Relaxed structures: Ba3PtO4

In Ba3PtO4, one Pt atom in 4 was replaced by Li or Fe. All runs used one cell of 32 atoms, in which the atoms and the lattice relaxed.

Li substituting for Pt in Ba3PtO4 (I4/mmm), 1 in 4, relaxed in r2SCAN (VASP):
{"group": "I4/mmm", "cell": {"a": 9.035, "c": 14.303}, "sites": [["Ba", "4c", 0, 0.5, 0], ["Ba", "4e", 0, 0, 0.287], ["Ba", "16m", 0.2342, 0.2342, 0.1227], ["Li", "2a", 0, 0, 0], ["O", "8i", 0, 0.2263, 0], ["O", "8j", 0, 0.2235, 0.5], ["O", "16n", 0, 0.2732, 0.2497], ["Pt", "2b", 0, 0, 0.5], ["Pt", "4d", 0, 0.5, 0.25]]}

Li substituting for Pt in Ba3PtO4 (I4/mmm), 1 in 4, relaxed in PBEsol (VASP):
{"group": "I4/mmm", "cell": {"a": 8.946, "c": 14.132}, "sites": [["Ba", "4c", 0, 0.5, 0], ["Ba", "4e", 0, 0, 0.2857], ["Ba", "16m", 0.2351, 0.2351, 0.1226], ["Li", "2a", 0, 0, 0], ["O", "8i", 0, 0.2263, 0], ["O", "8j", 0, 0.2246, 0.5], ["O", "16n", 0, 0.273, 0.2501], ["Pt", "2b", 0, 0, 0.5], ["Pt", "4d", 0, 0.5, 0.25]]}

Fe substituting for Pt in Ba3PtO4 (I4/mmm), 1 in 4, spin-polarized, relaxed in r2SCAN (VASP):
{"group": "I4/mmm", "cell": {"a": 8.98, "c": 14.367}, "sites": [["Ba", "4c", 0, 0.5, 0], ["Ba", "4e", 0, 0, 0.2837], ["Ba", "16m", 0.2385, 0.2385, 0.126], ["Fe", "2a", 0, 0, 0], ["O", "8i", 0, 0.2117, 0], ["O", "8j", 0, 0.2282, 0.5], ["O", "16n", 0, 0.2719, 0.2499], ["Pt", "2b", 0, 0, 0.5], ["Pt", "4d", 0, 0.5, 0.25]]}

Fe substituting for Pt in Ba3PtO4 (I4/mmm), 1 in 4, spin-polarized, relaxed in PBEsol (VASP):
{"group": "I4/mmm", "cell": {"a": 8.892, "c": 14.188}, "sites": [["Ba", "4c", 0, 0.5, 0], ["Ba", "4e", 0, 0, 0.2819], ["Ba", "16m", 0.2392, 0.2392, 0.1259], ["Fe", "2a", 0, 0, 0], ["O", "8i", 0, 0.2123, 0], ["O", "8j", 0, 0.2284, 0.5], ["O", "16n", 0, 0.2718, 0.2503], ["Pt", "2b", 0, 0, 0.5], ["Pt", "4d", 0, 0.5, 0.25]]}
